Relaxed structures: Co3S4

The amount of Mn in Co3S4 was varied, by putting it in place of one Co atom (6-fold site) in cells of 28 and 14 atoms. In each cell the atoms and the lattice relaxed.

Mn substituting for Co (6-fold site) in Co3S4 (Fd-3m), 8.33% Mn, spin-polarized, relaxed in PBE (Quantum ESPRESSO) (doubtful):
{"group": "P2/m", "cell": {"a": 6.563, "b": 6.633, "c": 9.329, "beta": 90.63}, "sites": [["Co", "1c", 0, 0, 0.5], ["Co", "1e", 0.5, 0.5, 0], ["Co", "1g", 0.5, 0, 0.5], ["Co", "2m", 0.2558, 0, 0.8724], ["Co", "2n", 0.255, 0.5, 0.6208], ["Co", "4o", 0.2456, 0.2509, 0.2489], ["Mn", "1b", 0, 0.5, 0], ["S", "2m", 0.0124, 0, 0.2583], ["S", "2m", 0.4799, 0, 0.2591], ["S", "2n", 0.01, 0.5, 0.2499], ["S", "2n", 0.4815, 0.5, 0.2428], ["S", "4o", 0.2504, 0.2344, 0.4914], ["S", "4o", 0.2563, 0.2585, 0.0066]]}

Mn substituting for Co (6-fold site) in Co3S4 (Fd-3m), 16.7% Mn, spin-polarized, relaxed in PBE (Quantum ESPRESSO) (doubtful):
{"group": "R-3m", "cell": {"a": 6.68, "c": 15.968}, "sites": [["Co", "6c", 0, 0, 0.3755], ["Co", "9d", 0, 0.5, 0.5], ["Mn", "3a", 0, 0, 0], ["S", "6c", 0, 0, 0.2418], ["S", "18h", 0.0122, 0.5061, 0.7546]]}

Mn substituting for Co (6-fold site) in Co3S4 (Fd-3m), 16.7% Mn, spin-polarized, relaxed in r2SCAN (VASP) (doubtful):
{"group": "R-3m", "cell": {"a": 6.733, "c": 16.529}, "sites": [["Co", "6c", 0, 0, 0.1276], ["Co", "9e", 0, 0.5, 0], ["Mn", "3b", 0, 0, 0.5], ["S", "6c", 0, 0, 0.2634], ["S", "18h", 0.0211, 0.5105, 0.2569]]}
